Relaxed structures: NbMoAl10

In NbMoAl10, every Mo atom was replaced by Ti or Ta. Each began in the structure of NbMoAl10, and the atoms and the lattice relaxed within its symmetry.

NbMoAl10 (P312), relaxed in LDA+SOC (VASP):
{"group": "P312", "cell": {"a": 4.895, "c": 8.846}, "sites": [["Al", "1a", 0, 0, 0], ["Al", "1b", 0, 0, 0.5], ["Al", "1d", "1/3", "2/3", 0.5], ["Al", "1e", "2/3", "1/3", 0], ["Al", "6l", 0.3378, 0.0055, 0.252], ["Mo", "1f", "2/3", "1/3", 0.5], ["Nb", "1c", "1/3", "2/3", 0]]}

NbMoAl10 (P312), relaxed in r2SCAN-L (VASP):
{"group": "P312", "cell": {"a": 4.906, "c": 8.879}, "sites": [["Al", "1a", 0, 0, 0], ["Al", "1b", 0, 0, 0.5], ["Al", "1d", "1/3", "2/3", 0.5], ["Al", "1e", "2/3", "1/3", 0], ["Al", "6l", 0.3366, 0.0053, 0.252], ["Mo", "1f", "2/3", "1/3", 0.5], ["Nb", "1c", "1/3", "2/3", 0]]}

NbMoAl10 (P312), relaxed in revTPSS (VASP):
{"group": "P312", "cell": {"a": 4.922, "c": 8.909}, "sites": [["Al", "1a", 0, 0, 0], ["Al", "1b", 0, 0, 0.5], ["Al", "1d", "1/3", "2/3", 0.5], ["Al", "1e", "2/3", "1/3", 0], ["Al", "6l", 0.3371, 0.0054, 0.2518], ["Mo", "1f", "2/3", "1/3", 0.5], ["Nb", "1c", "1/3", "2/3", 0]]}

NbMoAl10 (P312), relaxed in HSE06 (our DFT code):
{"group": "P312", "cell": {"a": 4.931, "c": 8.889}, "sites": [["Al", "1a", 0, 0, 0], ["Al", "1b", 0, 0, 0.5], ["Al", "1d", "1/3", "2/3", 0.5], ["Al", "1e", "2/3", "1/3", 0], ["Al", "6l", 0.3378, 0.006, 0.2518], ["Mo", "1f", "2/3", "1/3", 0.5], ["Nb", "1c", "1/3", "2/3", 0]]}

NbTiAl10 (P312), relaxed in r2SCAN (our DFT code):
{"group": "P312", "cell": {"a": 4.969, "c": 8.972}, "sites": [["Al", "1a", 0, 0, 0], ["Al", "1b", 0, 0, 0.5], ["Al", "1d", "1/3", "2/3", 0.5], ["Al", "1e", "2/3", "1/3", 0], ["Al", "6l", 0.3361, 0.0004, 0.2502], ["Nb", "1c", "1/3", "2/3", 0], ["Ti", "1f", "2/3", "1/3", 0.5]]}

NbTiAl10 (P312), relaxed in HSE06 (our DFT code):
{"group": "P312", "cell": {"a": 4.997, "c": 8.936}, "sites": [["Al", "1a", 0, 0, 0], ["Al", "1b", 0, 0, 0.5], ["Al", "1d", "1/3", "2/3", 0.5], ["Al", "1e", "2/3", "1/3", 0], ["Al", "6l", 0.0003, 0.3391, 0.2505], ["Nb", "1c", "1/3", "2/3", 0], ["Ti", "1f", "2/3", "1/3", 0.5]]}

NbTaAl10 (P312), relaxed in r2SCAN (our DFT code):
{"group": "P312", "cell": {"a": 4.977, "c": 8.944}, "sites": [["Al", "1a", 0, 0, 0], ["Al", "1b", 0, 0, 0.5], ["Al", "1d", "1/3", "2/3", 0.5], ["Al", "1e", "2/3", "1/3", 0], ["Al", "6l", 0.3357, 0.0005, 0.2502], ["Nb", "1c", "1/3", "2/3", 0], ["Ta", "1f", "2/3", "1/3", 0.5]]}

NbTaAl10 (P312), relaxed in LDA+SOC (VASP):
{"group": "P312", "cell": {"a": 4.947, "c": 8.9}, "sites": [["Al", "1a", 0, 0, 0], ["Al", "1b", 0, 0, 0.5], ["Al", "1d", "1/3", "2/3", 0.5], ["Al", "1e", "2/3", "1/3", 0], ["Al", "6l", 0.3366, 0.0004, 0.2501], ["Nb", "1c", "1/3", "2/3", 0], ["Ta", "1f", "2/3", "1/3", 0.5]]}

NbTaAl10 (P312), relaxed in r2SCAN-L (VASP):
{"group": "P312", "cell": {"a": 4.959, "c": 8.924}, "sites": [["Al", "1a", 0, 0, 0], ["Al", "1b", 0, 0, 0.5], ["Al", "1d", "1/3", "2/3", 0.5], ["Al", "1e", "2/3", "1/3", 0], ["Al", "6l", 0.3355, 0.0004, 0.2501], ["Nb", "1c", "1/3", "2/3", 0], ["Ta", "1f", "2/3", "1/3", 0.5]]}

NbTaAl10 (P312), relaxed in revTPSS (VASP):
{"group": "P312", "cell": {"a": 4.977, "c": 8.946}, "sites": [["Al", "1a", 0, 0, 0], ["Al", "1b", 0, 0, 0.5], ["Al", "1d", "1/3", "2/3", 0.5], ["Al", "1e", "2/3", "1/3", 0], ["Al", "6l", 0.3365, 0.0004, 0.2502], ["Nb", "1c", "1/3", "2/3", 0], ["Ta", "1f", "2/3", "1/3", 0.5]]}

NbTaAl10 (P312), relaxed in HSE06 (our DFT code):
{"group": "P312", "cell": {"a": 5.0, "c": 8.927}, "sites": [["Al", "1a", 0, 0, 0], ["Al", "1b", 0, 0, 0.5], ["Al", "1d", "1/3", "2/3", 0.5], ["Al", "1e", "2/3", "1/3", 0], ["Al", "6l", 0.338, 0.0001, 0.2499], ["Nb", "1c", "1/3", "2/3", 0], ["Ta", "1f", "2/3", "1/3", 0.5]]}
